Relaxed structures: Al5As4Sb

In Al5As4Sb, every As atom was replaced by N or P. Each began in the structure of Al5As4Sb, and the atoms and the lattice relaxed within its symmetry.

Al5As4Sb (R3m), relaxed in r2SCAN (our DFT code):
{"group": "R3m", "cell": {"a": 4.084, "c": 50.114}, "sites": [["Al", "3a", 0, 0, 0], ["Al", "3a", 0, 0, 0.2037], ["Al", "3a", 0, 0, 0.3983], ["Al", "3a", 0, 0, 0.6018], ["Al", "3a", 0, 0, 0.7965], ["As", "3a", 0, 0, 0.0492], ["As", "3a", 0, 0, 0.2528], ["As", "3a", 0, 0, 0.4474], ["As", "3a", 0, 0, 0.6509], ["Sb", "3a", 0, 0, 0.8495]]}

Al5As4Sb (R3m), relaxed in r2SCAN+D3(BJ) (our DFT code):
{"group": "R3m", "cell": {"a": 4.065, "c": 49.887}, "sites": [["Al", "3a", 0, 0, 0], ["Al", "3a", 0, 0, 0.2038], ["Al", "3a", 0, 0, 0.3982], ["Al", "3a", 0, 0, 0.6018], ["Al", "3a", 0, 0, 0.7964], ["As", "3a", 0, 0, 0.0492], ["As", "3a", 0, 0, 0.2528], ["As", "3a", 0, 0, 0.4474], ["As", "3a", 0, 0, 0.6509], ["Sb", "3a", 0, 0, 0.8494]]}

Al5As4Sb (R3m), relaxed in HISS (our DFT code):
{"group": "R3m", "cell": {"a": 4.069, "c": 49.926}, "sites": [["Al", "3a", 0, 0, 0.2035], ["Al", "3a", 0, 0, 0.3982], ["Al", "3a", 0, 0, 0.6017], ["Al", "3a", 0, 0, 0.7963], ["Al", "3a", 0, 0, 0], ["As", "3a", 0, 0, 0.3491], ["As", "3a", 0, 0, 0.5526], ["As", "3a", 0, 0, 0.7473], ["As", "3a", 0, 0, 0.9508], ["Sb", "3a", 0, 0, 0.1505]]}

Al5As4Sb (R3m), relaxed in LDA (CP2K):
{"group": "R3m", "cell": {"a": 4.048, "c": 49.636}, "sites": [["Al", "3a", 0, 0, 0], ["Al", "3a", 0, 0, 0.2035], ["Al", "3a", 0, 0, 0.3983], ["Al", "3a", 0, 0, 0.6017], ["Al", "3a", 0, 0, 0.7966], ["As", "3a", 0, 0, 0.0492], ["As", "3a", 0, 0, 0.2527], ["As", "3a", 0, 0, 0.4475], ["As", "3a", 0, 0, 0.6509], ["Sb", "3a", 0, 0, 0.8495]]}

Al5N4Sb (R3m), unstable to distortion according to a learned potential, relaxed in PBEsol (our DFT code):
{"group": "R3m", "cell": {"a": 3.09, "c": 48.145}, "sites": [["Al", "3a", 0, 0, 0.0034], ["Al", "3a", 0, 0, 0.2319], ["Al", "3a", 0, 0, 0.3892], ["Al", "3a", 0, 0, 0.6176], ["Al", "3a", 0, 0, 0.7753], ["N", "3a", 0, 0, 0.0429], ["N", "3a", 0, 0, 0.2717], ["N", "3a", 0, 0, 0.4287], ["N", "3a", 0, 0, 0.6571], ["Sb", "3a", 0, 0, 0.8323]]}

Al5N4Sb (R3m), unstable to distortion according to a learned potential, relaxed in r2SCAN+D3(BJ) (our DFT code):
{"group": "R3m", "cell": {"a": 3.078, "c": 48.494}, "sites": [["Al", "3a", 0, 0, 0.0037], ["Al", "3a", 0, 0, 0.2334], ["Al", "3a", 0, 0, 0.3889], ["Al", "3a", 0, 0, 0.6185], ["Al", "3a", 0, 0, 0.7743], ["N", "3a", 0, 0, 0.0427], ["N", "3a", 0, 0, 0.2727], ["N", "3a", 0, 0, 0.4279], ["N", "3a", 0, 0, 0.6575], ["Sb", "3a", 0, 0, 0.8305]]}

Al5N4Sb (R3m), unstable to distortion according to a learned potential, relaxed in LDA (CP2K):
{"group": "R3m", "cell": {"a": 3.063, "c": 47.873}, "sites": [["Al", "3a", 0, 0, 0.0035], ["Al", "3a", 0, 0, 0.2324], ["Al", "3a", 0, 0, 0.3891], ["Al", "3a", 0, 0, 0.618], ["Al", "3a", 0, 0, 0.7748], ["N", "3a", 0, 0, 0.0429], ["N", "3a", 0, 0, 0.2721], ["N", "3a", 0, 0, 0.4284], ["N", "3a", 0, 0, 0.6573], ["Sb", "3a", 0, 0, 0.8315]]}

Al5P4Sb (R3m), relaxed in r2SCAN+D3(BJ) (our DFT code):
{"group": "R3m", "cell": {"a": 3.948, "c": 48.572}, "sites": [["Al", "3a", 0, 0, 0.2052], ["Al", "3a", 0, 0, 0.3974], ["Al", "3a", 0, 0, 0.6025], ["Al", "3a", 0, 0, 0.7945], ["Al", "3a", 0, 0, 0.9999], ["P", "3a", 0, 0, 0.3486], ["P", "3a", 0, 0, 0.5538], ["P", "3a", 0, 0, 0.746], ["P", "3a", 0, 0, 0.9512], ["Sb", "3a", 0, 0, 0.151]]}

Al5P4Sb (R3m), relaxed in HISS (our DFT code):
{"group": "R3m", "cell": {"a": 3.95, "c": 48.576}, "sites": [["Al", "3a", 0, 0, 0.0001], ["Al", "3a", 0, 0, 0.2054], ["Al", "3a", 0, 0, 0.3975], ["Al", "3a", 0, 0, 0.6026], ["Al", "3a", 0, 0, 0.7949], ["P", "3a", 0, 0, 0.0488], ["P", "3a", 0, 0, 0.254], ["P", "3a", 0, 0, 0.4463], ["P", "3a", 0, 0, 0.6513], ["Sb", "3a", 0, 0, 0.8492]]}

Al5P4Sb (R3m), relaxed in LDA (CP2K):
{"group": "R3m", "cell": {"a": 3.925, "c": 48.308}, "sites": [["Al", "3a", 0, 0, 0.2052], ["Al", "3a", 0, 0, 0.3973], ["Al", "3a", 0, 0, 0.6026], ["Al", "3a", 0, 0, 0.7945], ["Al", "3a", 0, 0, 0.9999], ["P", "3a", 0, 0, 0.3486], ["P", "3a", 0, 0, 0.5538], ["P", "3a", 0, 0, 0.746], ["P", "3a", 0, 0, 0.9512], ["Sb", "3a", 0, 0, 0.1509]]}

Al5P4Sb (R3m), held on the lattice of Al5As4Sb, relaxed in r2SCAN (our DFT code):
{"group": "R3m", "cell": {"a": 4.084, "c": 50.107}, "sites": [["Al", "3a", 0, 0, 0.205], ["Al", "3a", 0, 0, 0.3974], ["Al", "3a", 0, 0, 0.6024], ["Al", "3a", 0, 0, 0.7947], ["Al", "3a", 0, 0, 0.9999], ["P", "3a", 0, 0, 0.3488], ["P", "3a", 0, 0, 0.5538], ["P", "3a", 0, 0, 0.7462], ["P", "3a", 0, 0, 0.9513], ["Sb", "3a", 0, 0, 0.1504]]}

Al5P4Sb (R3m), held on the lattice of Al5As4Sb, relaxed in PBEsol (our DFT code):
{"group": "R3m", "cell": {"a": 4.08, "c": 50.036}, "sites": [["Al", "3a", 0, 0, 0.0001], ["Al", "3a", 0, 0, 0.2053], ["Al", "3a", 0, 0, 0.3975], ["Al", "3a", 0, 0, 0.6026], ["Al", "3a", 0, 0, 0.7949], ["P", "3a", 0, 0, 0.0487], ["P", "3a", 0, 0, 0.2539], ["P", "3a", 0, 0, 0.4462], ["P", "3a", 0, 0, 0.6513], ["Sb", "3a", 0, 0, 0.8495]]}

Al5P4Sb (R3m), held on the lattice of Al5As4Sb, relaxed in r2SCAN+D3(BJ) (our DFT code):
{"group": "R3m", "cell": {"a": 4.065, "c": 49.879}, "sites": [["Al", "3a", 0, 0, 0.205], ["Al", "3a", 0, 0, 0.3974], ["Al", "3a", 0, 0, 0.6025], ["Al", "3a", 0, 0, 0.7947], ["Al", "3a", 0, 0, 0.9999], ["P", "3a", 0, 0, 0.3488], ["P", "3a", 0, 0, 0.5538], ["P", "3a", 0, 0, 0.7462], ["P", "3a", 0, 0, 0.9513], ["Sb", "3a", 0, 0, 0.1505]]}

Al5P4Sb (R3m), held on the lattice of Al5As4Sb, relaxed in LDA (CP2K):
{"group": "R3m", "cell": {"a": 4.049, "c": 49.627}, "sites": [["Al", "3a", 0, 0, 0.2049], ["Al", "3a", 0, 0, 0.3975], ["Al", "3a", 0, 0, 0.6024], ["Al", "3a", 0, 0, 0.7949], ["Al", "3a", 0, 0, 0.9999], ["P", "3a", 0, 0, 0.3488], ["P", "3a", 0, 0, 0.5537], ["P", "3a", 0, 0, 0.7463], ["P", "3a", 0, 0, 0.9513], ["Sb", "3a", 0, 0, 0.1503]]}
